Relaxed structures: AlBNP

In AlBNP, every P atom was replaced by As or Sb. Each began in the structure of AlBNP, and the atoms and the lattice relaxed within its symmetry.

AlBNP (P-6m2), unstable to distortion according to a learned potential, relaxed in PBEsol+D3 (GPAW):
{"group": "P-6m2", "cell": {"a": 3.161, "c": 6.841}, "sites": [["Al", "1e", "2/3", "1/3", 0], ["B", "1b", 0, 0, 0.5], ["N", "1a", 0, 0, 0], ["P", "1d", "1/3", "2/3", 0.5]]}

AlBNP (P-6m2), unstable to distortion according to a learned potential, relaxed in r2SCAN+rVV10 (VASP):
{"group": "P-6m2", "cell": {"a": 3.153, "c": 7.26}, "sites": [["Al", "1e", "2/3", "1/3", 0], ["B", "1b", 0, 0, 0.5], ["N", "1a", 0, 0, 0], ["P", "1d", "1/3", "2/3", 0.5]]}

AlBNAs (P-6m2), unstable to distortion according to a learned potential, relaxed in r2SCAN+D3(BJ) (our DFT code):
{"group": "P-6m2", "cell": {"a": 3.236, "c": 7.416}, "sites": [["Al", "1e", "2/3", "1/3", 0], ["As", "1d", "1/3", "2/3", 0.5], ["B", "1b", 0, 0, 0.5], ["N", "1a", 0, 0, 0]]}

AlBNAs (P-6m2), unstable to distortion according to a learned potential, relaxed in rVV10 (our DFT code):
{"group": "P-6m2", "cell": {"a": 3.271, "c": 7.542}, "sites": [["Al", "1e", "2/3", "1/3", 0], ["As", "1d", "1/3", "2/3", 0.5], ["B", "1b", 0, 0, 0.5], ["N", "1a", 0, 0, 0]]}

AlBNAs (P-6m2), unstable to distortion according to a learned potential, relaxed in PBEsol+D3 (GPAW):
{"group": "P-6m2", "cell": {"a": 3.25, "c": 6.976}, "sites": [["Al", "1e", "2/3", "1/3", 0], ["As", "1d", "1/3", "2/3", 0.5], ["B", "1b", 0, 0, 0.5], ["N", "1a", 0, 0, 0]]}

AlBNAs (P-6m2), unstable to distortion according to a learned potential, relaxed in r2SCAN+rVV10 (VASP):
{"group": "P-6m2", "cell": {"a": 3.243, "c": 7.415}, "sites": [["Al", "1e", "2/3", "1/3", 0], ["As", "1d", "1/3", "2/3", 0.5], ["B", "1b", 0, 0, 0.5], ["N", "1a", 0, 0, 0]]}

AlBNAs (P-6m2), unstable to distortion according to a learned potential, relaxed in LDA (CP2K):
{"group": "P-6m2", "cell": {"a": 3.218, "c": 7.316}, "sites": [["Al", "1e", "2/3", "1/3", 0], ["As", "1d", "1/3", "2/3", 0.5], ["B", "1b", 0, 0, 0.5], ["N", "1a", 0, 0, 0]]}

AlBNSb (P-6m2), unstable to distortion according to a learned potential, relaxed in r2SCAN+D3(BJ) (our DFT code):
{"group": "P-6m2", "cell": {"a": 3.449, "c": 7.724}, "sites": [["Al", "1e", "2/3", "1/3", 0], ["B", "1b", 0, 0, 0.5], ["N", "1a", 0, 0, 0], ["Sb", "1d", "1/3", "2/3", 0.5]]}

AlBNSb (P-6m2), unstable to distortion according to a learned potential, relaxed in rVV10 (our DFT code):
{"group": "P-6m2", "cell": {"a": 3.489, "c": 7.781}, "sites": [["Al", "1e", "2/3", "1/3", 0], ["B", "1b", 0, 0, 0.5], ["N", "1a", 0, 0, 0], ["Sb", "1d", "1/3", "2/3", 0.5]]}

AlBNSb (P-6m2), unstable to distortion according to a learned potential, relaxed in PBEsol+D3 (GPAW):
{"group": "P-6m2", "cell": {"a": 3.449, "c": 7.205}, "sites": [["Al", "1e", "2/3", "1/3", 0], ["B", "1b", 0, 0, 0.5], ["N", "1a", 0, 0, 0], ["Sb", "1d", "1/3", "2/3", 0.5]]}

AlBNSb (P-6m2), unstable to distortion according to a learned potential, relaxed in r2SCAN+rVV10 (VASP):
{"group": "P-6m2", "cell": {"a": 3.46, "c": 7.716}, "sites": [["Al", "1e", "2/3", "1/3", 0], ["B", "1b", 0, 0, 0.5], ["N", "1a", 0, 0, 0], ["Sb", "1d", "1/3", "2/3", 0.5]]}

AlBNSb (P-6m2), unstable to distortion according to a learned potential, relaxed in LDA (CP2K):
{"group": "P-6m2", "cell": {"a": 3.427, "c": 7.603}, "sites": [["Al", "1e", "2/3", "1/3", 0], ["B", "1b", 0, 0, 0.5], ["N", "1a", 0, 0, 0], ["Sb", "1d", "1/3", "2/3", 0.5]]}

AlBNAs (P-6m2), held on the lattice of AlBNP, relaxed in r2SCAN+D3(BJ) (our DFT code):
{"group": "P-6m2", "cell": {"a": 3.15, "c": 7.262}, "sites": [["Al", "1e", "2/3", "1/3", 0], ["As", "1d", "1/3", "2/3", 0.5], ["B", "1b", 0, 0, 0.5], ["N", "1a", 0, 0, 0]]}

AlBNAs (P-6m2), held on the lattice of AlBNP, relaxed in rVV10 (our DFT code):
{"group": "P-6m2", "cell": {"a": 3.176, "c": 7.399}, "sites": [["Al", "1e", "2/3", "1/3", 0], ["As", "1d", "1/3", "2/3", 0.5], ["B", "1b", 0, 0, 0.5], ["N", "1a", 0, 0, 0]]}

AlBNAs (P-6m2), held on the lattice of AlBNP, relaxed in PBEsol+D3 (GPAW):
{"group": "P-6m2", "cell": {"a": 3.161, "c": 6.841}, "sites": [["Al", "1e", "2/3", "1/3", 0], ["As", "1d", "1/3", "2/3", 0.5], ["B", "1b", 0, 0, 0.5], ["N", "1a", 0, 0, 0]]}

AlBNAs (P-6m2), held on the lattice of AlBNP, relaxed in r2SCAN+rVV10 (VASP):
{"group": "P-6m2", "cell": {"a": 3.153, "c": 7.261}, "sites": [["Al", "1e", "2/3", "1/3", 0], ["As", "1d", "1/3", "2/3", 0.5], ["B", "1b", 0, 0, 0.5], ["N", "1a", 0, 0, 0]]}

AlBNAs (P-6m2), held on the lattice of AlBNP, relaxed in LDA (CP2K):
{"group": "P-6m2", "cell": {"a": 3.133, "c": 7.145}, "sites": [["Al", "1e", "2/3", "1/3", 0], ["As", "1d", "1/3", "2/3", 0.5], ["B", "1b", 0, 0, 0.5], ["N", "1a", 0, 0, 0]]}
